Sr3Au2Sn2Pb2 (Cm)

Sr3Au2Sn2Pb2 was built from Sr3Au2Sn4 (C2/m) by replacing 50% of the Sn by Pb in an ordered pattern.

Method
The geometry is from PBEsol (our DFT code, 420 eV cutoff) under symmetry constraints. Values from the hybrid HSE06 (our DFT code) and the machine-learned potential MACE-MPA-0 follow a separate relaxation.

Computing times, on virtual CPUs of a shared AMD EPYC server
Method | k-points | One run
PBEsol (our DFT code) | 8×8×4 | 2.1 min on 1 CPU
r2SCAN (our DFT code) | 8×8×4 | 97 s on 1 CPU
HSE06 (our DFT code) | 8×8×4 | 81 s on 12 CPUs
MACE-MPA-0 | n/a | under 1 s on 1 CPU
One run is the wall time to compute the 9-atom cell from scratch, at fixed geometry with those k-points, plus any analysis of its bands, orbitals and charges, which differs between methods.

HSE06 tends to make a metal's bands too wide and its moments too large, so a GGA is often nearer to measurement. The density of states is a broadened average over interpolated bands, and can be 20% or more from the value at the Fermi level itself.

Properties
Property | Method and value
Formation energy (eV/atom) | PBEsol gives −0.594, HSE06 gives −0.592, MACE-MPA-0 gives −0.566
Volume per atom (Å³) | PBEsol gives 28.73, HSE06 gives 29.83, MACE-MPA-0 gives 30.36
Bulk modulus (GPa) | PBEsol gives 46, MACE-MPA-0 gives 34
Density of states within 0.4 eV of E_F (states/eV per atom) | PBEsol gives 0.41, HSE06 gives 0.33

It has no band gap in PBEsol. It has none in HSE06 either. Local-orbital optB88-vdW in the program CP2K has no result, as its relaxation didn't settle in 14 steps.

Stability
At 0 K, PBEsol finds no imaginary vibration at the zone centre.

Structure
{"space_group": "Cm (No. 8)", "abc_angstrom": [11.58, 4.919, 9.43], "angles": [90, 105.7, 90], "sites": [["Sr", "2a", 0.0023, 0, 0.0059], ["Sr", "2a", 0.6349, 0, 0.6867], ["Sr", "2a", 0.3666, 0, 0.3107], ["Pb", "2a", 0.9038, 0, 0.5777], ["Sn", "2a", 0.1044, 0, 0.423], ["Pb", "2a", 0.7014, 0, 0.0554], ["Sn", "2a", 0.3019, 0, 0.9411], ["Au", "2a", 0.6625, 0, 0.3388], ["Au", "2a", 0.3222, 0, 0.6606]]}